Relaxed structures: Ba2LaAcO4I2

In Ba2LaAcO4I2, every I atom was replaced by Cl or Br. Each began in the structure of Ba2LaAcO4I2, and the atoms and the lattice relaxed within its symmetry.

Ba2LaAcO4I2 (Amm2), relaxed in r2SCAN+rVV10 (VASP):
{"group": "Amm2", "cell": {"a": 6.082, "b": 6.082, "c": 14.101}, "sites": [["Ac", "2b", 0.5, 0, 0.1709], ["Ba", "2a", 0, 0, 0.9976], ["Ba", "2b", 0.5, 0, 0.4981], ["I", "2a", 0, 0, 0.332], ["I", "2b", 0.5, 0, 0.8323], ["La", "2a", 0, 0, 0.6628], ["O", "8f", 0.2474, 0.2474, 0.5964]]}

Ba2LaAcO4I2 (Amm2), relaxed in HSE06 (VASP):
{"group": "Amm2", "cell": {"a": 6.094, "b": 6.094, "c": 14.476}, "sites": [["Ac", "2b", 0.5, 0, 0.1683], ["Ba", "2a", 0, 0, 0.0008], ["Ba", "2b", 0.5, 0, 0.5012], ["I", "2a", 0, 0, 0.3316], ["I", "2b", 0.5, 0, 0.832], ["La", "2a", 0, 0, 0.6601], ["O", "8f", 0.2474, 0.2474, 0.5963]]}

Ba2LaAcO4Cl2 (Amm2), unstable to distortion according to a learned potential, relaxed in PBEsol (VASP):
{"group": "Amm2", "cell": {"a": 5.867, "b": 5.867, "c": 13.242}, "sites": [["Ac", "2b", 0.5, 0, 0.8188], ["Ba", "2a", 0, 0, 0.0116], ["Ba", "2b", 0.5, 0, 0.5106], ["Cl", "2a", 0, 0, 0.6684], ["Cl", "2b", 0.5, 0, 0.1682], ["La", "2a", 0, 0, 0.3283], ["O", "8f", 0.2479, 0.2479, 0.4037]]}

Ba2LaAcO4Cl2 (Amm2), unstable to distortion according to a learned potential, relaxed in r2SCAN+rVV10 (VASP):
{"group": "Amm2", "cell": {"a": 5.905, "b": 5.905, "c": 13.178}, "sites": [["Ac", "2b", 0.5, 0, 0.8186], ["Ba", "2a", 0, 0, 0.0134], ["Ba", "2b", 0.5, 0, 0.5123], ["Cl", "2a", 0, 0, 0.6669], ["Cl", "2b", 0.5, 0, 0.1667], ["La", "2a", 0, 0, 0.3282], ["O", "8f", 0.2479, 0.248, 0.4037]]}

Ba2LaAcO4Cl2 (Amm2), unstable to distortion according to a learned potential, relaxed in HSE06 (VASP):
{"group": "Amm2", "cell": {"a": 5.942, "b": 5.942, "c": 13.59}, "sites": [["Ac", "2b", 0.5, 0, 0.8229], ["Ba", "2a", 0, 0, 0.0089], ["Ba", "2b", 0.5, 0, 0.5081], ["Cl", "2a", 0, 0, 0.6668], ["Cl", "2b", 0.5, 0, 0.1666], ["La", "2a", 0, 0, 0.3323], ["O", "8f", 0.2479, 0.2479, 0.4038]]}

Ba2LaAcO4Br2 (Amm2), unstable to distortion according to a learned potential, relaxed in PBEsol (VASP):
{"group": "Amm2", "cell": {"a": 5.931, "b": 5.93, "c": 13.566}, "sites": [["Ac", "2b", 0.5, 0, 0.8226], ["Ba", "2a", 0, 0, 0.0076], ["Ba", "2b", 0.5, 0, 0.5069], ["Br", "2a", 0, 0, 0.6688], ["Br", "2b", 0.5, 0, 0.1685], ["La", "2a", 0, 0, 0.3316], ["O", "8f", 0.2477, 0.2477, 0.4037]]}

Ba2LaAcO4Br2 (Amm2), unstable to distortion according to a learned potential, relaxed in r2SCAN+rVV10 (VASP):
{"group": "Amm2", "cell": {"a": 5.974, "b": 5.974, "c": 13.536}, "sites": [["Ac", "2b", 0.5, 0, 0.1772], ["Ba", "2a", 0, 0, 0.991], ["Ba", "2b", 0.5, 0, 0.4918], ["Br", "2a", 0, 0, 0.3327], ["Br", "2b", 0.5, 0, 0.833], ["La", "2a", 0, 0, 0.6682], ["O", "8f", 0.2477, 0.2477, 0.5963]]}

Ba2LaAcO4Br2 (Amm2), unstable to distortion according to a learned potential, relaxed in HSE06 (VASP):
{"group": "Amm2", "cell": {"a": 6.001, "b": 6.001, "c": 13.934}, "sites": [["Ac", "2b", 0.5, 0, 0.1737], ["Ba", "2a", 0, 0, 0.9951], ["Ba", "2b", 0.5, 0, 0.4957], ["Br", "2a", 0, 0, 0.3323], ["Br", "2b", 0.5, 0, 0.8326], ["La", "2a", 0, 0, 0.6647], ["O", "8f", 0.2477, 0.2477, 0.5963]]}

Ba2LaAcO4Br2 (Amm2), held on the lattice of Ba2LaAcO4I2, relaxed in r2SCAN (VASP):
{"group": "Amm2", "cell": {"a": 6.108, "b": 6.107, "c": 14.337}, "sites": [["Ac", "2b", 0.5, 0, 0.1708], ["Ba", "2a", 0, 0, 0.9973], ["Ba", "2b", 0.5, 0, 0.498], ["Br", "2a", 0, 0, 0.333], ["Br", "2b", 0.5, 0, 0.8332], ["La", "2a", 0, 0, 0.6615], ["O", "8f", 0.2476, 0.2476, 0.5963]]}

Ba2LaAcO4Br2 (Amm2), held on the lattice of Ba2LaAcO4I2, relaxed in PBEsol (VASP):
{"group": "Amm2", "cell": {"a": 6.029, "b": 6.029, "c": 14.082}, "sites": [["Ac", "2b", 0.5, 0, 0.1732], ["Ba", "2a", 0, 0, 0.9971], ["Ba", "2b", 0.5, 0, 0.4977], ["Br", "2a", 0, 0, 0.3305], ["Br", "2b", 0.5, 0, 0.8308], ["La", "2a", 0, 0, 0.664], ["O", "8f", 0.2476, 0.2476, 0.5965]]}

Ba2LaAcO4Br2 (Amm2), held on the lattice of Ba2LaAcO4I2, relaxed in r2SCAN+rVV10 (VASP):
{"group": "Amm2", "cell": {"a": 6.082, "b": 6.082, "c": 14.104}, "sites": [["Ac", "2b", 0.5, 0, 0.1725], ["Ba", "2a", 0, 0, 0.9957], ["Ba", "2b", 0.5, 0, 0.4964], ["Br", "2a", 0, 0, 0.3328], ["Br", "2b", 0.5, 0, 0.8331], ["La", "2a", 0, 0, 0.6632], ["O", "8f", 0.2476, 0.2477, 0.5964]]}

Ba2LaAcO4Br2 (Amm2), held on the lattice of Ba2LaAcO4I2, relaxed in HSE06 (VASP):
{"group": "Amm2", "cell": {"a": 6.094, "b": 6.093, "c": 14.478}, "sites": [["Ac", "2b", 0.5, 0, 0.8306], ["Ba", "2a", 0, 0, 0.0008], ["Ba", "2b", 0.5, 0, 0.5002], ["Br", "2a", 0, 0, 0.6674], ["Br", "2b", 0.5, 0, 0.1671], ["La", "2a", 0, 0, 0.3397], ["O", "8f", 0.2476, 0.2476, 0.4037]]}
